Computed properties of Y2ZnGa (P4/mmm)

Y2ZnGa was modelled from Y2CuGa (P4/mmm) by replacing Cu by Zn.

r2SCAN: meta-GGA DFT (our DFT code), gave the structure
PBEsol: plane-wave DFT (our DFT code), relaxed for itself

Computing times, on virtual CPUs of a shared AMD EPYC server
Method | k-points | One run
r2SCAN (our DFT code) | 12×12×6 | 36 s on 1 CPU
PBEsol (our DFT code) | 12×12×6 | 26 s on 1 CPU
v2-sregTM (VASP) | 12×12×6 | not given
MS2 (GPAW) | 12×12×6 | not given
HSE06 (our DFT code) | 10×10×5 | 37 s on 4 CPUs
HISS (our DFT code) | 10×10×5 | 37 s on 4 CPUs
One run is the wall time to compute the 4-atom cell from scratch, at fixed geometry with those k-points, plus any analysis of its bands, orbitals and charges, which differs between methods.

The plasma energy is the unscreened one, from the bands' slopes on the Fermi surface, which was sampled on a fine grid of its own, and not on the k-mesh. It is not the plasmon's energy, which is shifted by transitions between bands. Among metals that have been measured, Drude fits to optical data mostly come within 10% of such values for simple and noble metals. They are up to about 40% lower for transition metals and their compounds, and lower still for strongly correlated ones. The mean over directions is a root mean square. The resistivity is only the part that phonons cause in a perfect, ordered crystal, by the Boltzmann equation with harmonic phonons and no thermal expansion. In tests, half of 74 compounds measured 1.1 to 2 times r2SCAN's value, or 1.2 to 2.1 times PBEsol's, in part from their defects. A quarter measured more, carbides often several times as much, and a few about a third less than was computed. The mean over directions is the inverse of the mean conductivity, and is near a polycrystal's value.

data_Y2ZnGa
_symmetry_space_group_name_H-M 'P4/mmm'
_symmetry_Int_Tables_number 123
_cell_length_a 3.564
_cell_length_b 3.564
_cell_length_c 7.135
_cell_angle_alpha 90
_cell_angle_beta 90
_cell_angle_gamma 90
loop_
_atom_site_label
_atom_site_fract_x
_atom_site_fract_y
_atom_site_fract_z
Zn1 0.5 0.5 0
Ga1 0.5 0.5 0.5
Y1 0 0 0.2487

Property | r2SCAN | PBEsol
Formation energy (eV/atom) | −0.554 | −0.514
Volume per atom (Å³) | 22.65 | 21.88
Resistivity from phonons at 300 K (mean over directions), in μΩ cm | 31.3 | 36.9
Drude plasma energy (mean over directions), in eV | 3.75 | 3.45

It has no band gap in r2SCAN, and the states at the Fermi level are mainly Y d. It has none in HSE06 or HISS either.

At 0 K, r2SCAN finds no imaginary vibration in a supercell of 128 atoms.